YAlN2 (R-3m)

This crystal was modelled from InAlN2 (R-3m; itself made from InN by substitution) by replacing In by Y.

The geometry is from PBEsol (VASP, 520 eV cutoff) under symmetry constraints. Single-point runs followed with the hybrid HSE06@PBE (GPAW) and r2SCAN (GPAW). Values from the machine-learned potential PET-OMAD-S follow a separate relaxation.

Computing times, on virtual CPUs of a shared server
Method | k-points | One run
PBEsol (VASP) | 12×12×12 | not given
r2SCAN (GPAW) | 12×12×12 | 9.1 min on 4 CPUs
HSE06@PBE (GPAW) | 7×7×7 | 14 min on 2 CPUs
PET-OMAD-S | n/a | under 1 s on 1 CPU
One run is the wall time to compute the 4-atom cell from scratch, at fixed geometry with those k-points, plus any analysis of its bands, orbitals and charges, which differs between methods.

The HSE06@PBE k-mesh misses a band edge, which was reached by a step of 0.37 eV along the PBEsol bands.

The crystal is trigonal (R-3m). Its primitive cell in POSCAR format:
YAlN2
1.0
1.5972 0.9222 5.1062
-1.5972 0.9222 5.1062
0 -1.8443 5.1062
N Al Y
2 1 1
Direct
0.2607 0.2607 0.2607
0.7393 0.7393 0.7393
0 0 0
0.5 0.5 0.5

Y has 6 N at 2.34 Å; Al has 6 N at 2.15 Å.

Property | Method and value
Band gap (eV) | PBEsol gives 0.57, HSE06@PBE gives 1.83, r2SCAN gives 1.12
Formation energy (eV/atom) | PBEsol gives −1.416, PET-OMAD-S gives −1.416
Volume per atom (Å³) | PBEsol gives 11.28, PET-OMAD-S gives 11.24
Mean static permittivity | PBEsol gives 34.2
Bulk modulus (GPa) | PBEsol gives 198, PET-OMAD-S gives 200
Harmonic-mean electron mass (m_e) | PBEsol gives 0.308
Harmonic-mean hole mass (m_e) | PBEsol gives 0.44
Mean electronic permittivity | PBEsol gives 8.21
Shear modulus (GPa) | PBEsol gives 101, PET-OMAD-S gives 94

In PBEsol the gap is indirect; the valence edge is mainly N p; the conduction edge is mainly Y d. Local-orbital LDA in the program SIESTA disagrees on the formation energy, giving −1.878 eV/atom.

At 0 K, PBEsol finds no imaginary vibration at the zone centre.